Relaxed structures: Al2BNP2

In Al2BNP2, a fraction x of the P atoms was replaced by As. Every composition used one cell of 12 atoms with 4 of these sites, and the atoms and the lattice relaxed.

Al2BNP2 (Cm), relaxed in HSE06 (VASP):
{"group": "Cm", "cell": {"a": 11.177, "b": 3.357, "c": 4.86, "beta": 114.6}, "sites": [["Al", "2a", 0.1577, 0.5, 0.7201], ["Al", "2a", 0.3119, 0, 0.2813], ["B", "2a", 0.0256, 0, 0.9901], ["N", "2a", 0.1502, 0, 0.9232], ["P", "2a", 0.0068, 0.5, 0.2065], ["P", "2a", 0.3477, 0.5, 0.6288]]}

Al4B2N2AsP3 (P1), relaxed in PBEsol (VASP):
12
Lattice="5.6254 -1.6962 -0.0004 -2.0455 3.3931 4.456 -2.0458 -3.3928 4.4556" pbc="T T T"
P 2.63 -1.7 2.801
Al 0.309 -1.7 3.209
Al 0.328 1.7 3.258
N -0.21 -3.392 4.1
N -0.184 0 4.116
B -1.712 0.043 4.387
As -2.418 -1.695 5.392
P -2.372 1.695 5.359
Al 0.807 -3.387 5.723
Al 0.904 -0.005 5.711
P 0.58 -1.692 7.262
B -3.777 -0.043 8.833

Al4B2N2AsP3 (P1), relaxed in r2SCAN (VASP):
12
Lattice="5.6293 -1.7003 -0.0004 -2.0468 3.4016 4.4587 -2.0473 -3.4014 4.4582" pbc="T T T"
P 2.626 -1.703 2.788
Al 0.312 -1.704 3.21
Al 0.331 1.704 3.257
N -0.201 -3.403 4.107
N -0.177 0.002 4.12
B -1.719 0.042 4.389
As -2.421 -1.699 5.404
P -2.381 1.699 5.372
Al 0.814 -3.396 5.73
Al 0.901 -0.004 5.72
P 0.577 -1.697 7.252
B -3.782 -0.042 8.839

Al2BNAsP (Cm), relaxed in HSE06 (VASP):
{"group": "Cm", "cell": {"a": 11.292, "b": 3.427, "c": 4.941, "beta": 114.81}, "sites": [["Al", "2a", 0.1625, 0.5, 0.7305], ["Al", "2a", 0.3073, 0, 0.2863], ["As", "2a", 0.0061, 0.5, 0.2076], ["B", "2a", 0.0256, 0, 0.977], ["N", "2a", 0.1512, 0, 0.9224], ["P", "2a", 0.3473, 0.5, 0.6263]]}

Al2BNAsP (Cm), relaxed in PBEsol (VASP):
{"group": "Cm", "cell": {"a": 11.308, "b": 3.43, "c": 4.945, "beta": 114.79}, "sites": [["Al", "2a", 0.1627, 0.5, 0.7312], ["Al", "2a", 0.307, 0, 0.2859], ["As", "2a", 0.0061, 0.5, 0.2072], ["B", "2a", 0.0257, 0, 0.9764], ["N", "2a", 0.1506, 0, 0.9214], ["P", "2a", 0.3477, 0.5, 0.6278]]}

Al2BNAsP (Cm), relaxed in r2SCAN (VASP):
{"group": "Cm", "cell": {"a": 11.317, "b": 3.437, "c": 4.946, "beta": 114.78}, "sites": [["Al", "2a", 0.1926, 0.5, 0.7135], ["Al", "2a", 0.3373, 0, 0.2696], ["As", "2a", 0.4939, 0, 0.7908], ["B", "2a", 0.4746, 0.5, 0.0232], ["N", "2a", 0.3485, 0.5, 0.0776], ["P", "2a", 0.1533, 0, 0.3753]]}

Al4B2N2As3P (P1), relaxed in PBEsol (VASP):
12
Lattice="5.7035 -1.7269 0.0098 -2.0661 3.4537 4.5139 -2.0659 -3.4535 4.5138" pbc="T T T"
P 2.667 -1.727 2.845
Al 0.347 -1.73 3.315
Al 0.283 1.731 3.298
N -0.178 -3.458 4.171
N -0.204 0.005 4.153
B -1.729 0 4.407
B -1.684 -3.453 4.467
As -2.417 -1.726 5.451
As -2.416 1.727 5.466
Al 0.873 -3.501 5.777
Al 0.853 0.046 5.769
As 0.594 -1.728 7.342

Al4B2N2As3P (P1), relaxed in r2SCAN (VASP):
12
Lattice="5.7063 -1.7305 0.0101 -2.0667 3.4615 4.5159 -2.0669 -3.4614 4.5157" pbc="T T T"
P 2.664 -1.73 2.83
Al 0.349 -1.735 3.31
Al 0.29 1.734 3.296
N -0.171 -3.467 4.178
N -0.195 0.005 4.16
B -1.733 0 4.411
B -1.689 -3.461 4.469
As -2.424 -1.731 5.462
As -2.423 1.731 5.476
Al 0.874 -3.504 5.786
Al 0.856 0.043 5.778
As 0.592 -1.731 7.332

Al2BNAs2 (Cm), relaxed in HSE06 (VASP):
{"group": "Cm", "cell": {"a": 11.484, "b": 3.475, "c": 4.979, "beta": 114.21}, "sites": [["Al", "2a", 0.1576, 0.5, 0.7311], ["Al", "2a", 0.3072, 0, 0.2708], ["As", "2a", 0.0079, 0.5, 0.2115], ["As", "2a", 0.3462, 0.5, 0.6246], ["B", "2a", 0.0309, 0, 0.9895], ["N", "2a", 0.1503, 0, 0.9225]]}

Al2BNAs2 (started in Cm), relaxed in PBEsol (VASP):
12
Lattice="5.755 -1.7367 0.0305 -2.0688 3.472 4.5382 -2.068 -3.4721 4.5387" pbc="T T T"
As 2.692 -1.736 2.866
Al 0.298 -1.736 3.333
Al 0.298 1.736 3.333
N -0.184 -3.472 4.19
N -0.184 0 4.19
B -1.688 -3.473 4.493
B -1.688 -0.001 4.493
As -2.411 -1.736 5.499
As -2.411 1.736 5.499
Al 0.91 -3.472 5.777
Al 0.909 0 5.776
As 0.624 -1.736 7.404

Al2BNAs2 (Cm), relaxed in r2SCAN (VASP):
{"group": "Cm", "cell": {"a": 11.51, "b": 3.486, "c": 4.986, "beta": 114.18}, "sites": [["Al", "2a", 0.1927, 0.5, 0.7288], ["Al", "2a", 0.3421, 0, 0.2689], ["As", "2a", 0.1544, 0, 0.3772], ["As", "2a", 0.4922, 0, 0.7871], ["B", "2a", 0.4691, 0.5, 0.0104], ["N", "2a", 0.3494, 0.5, 0.0776]]}
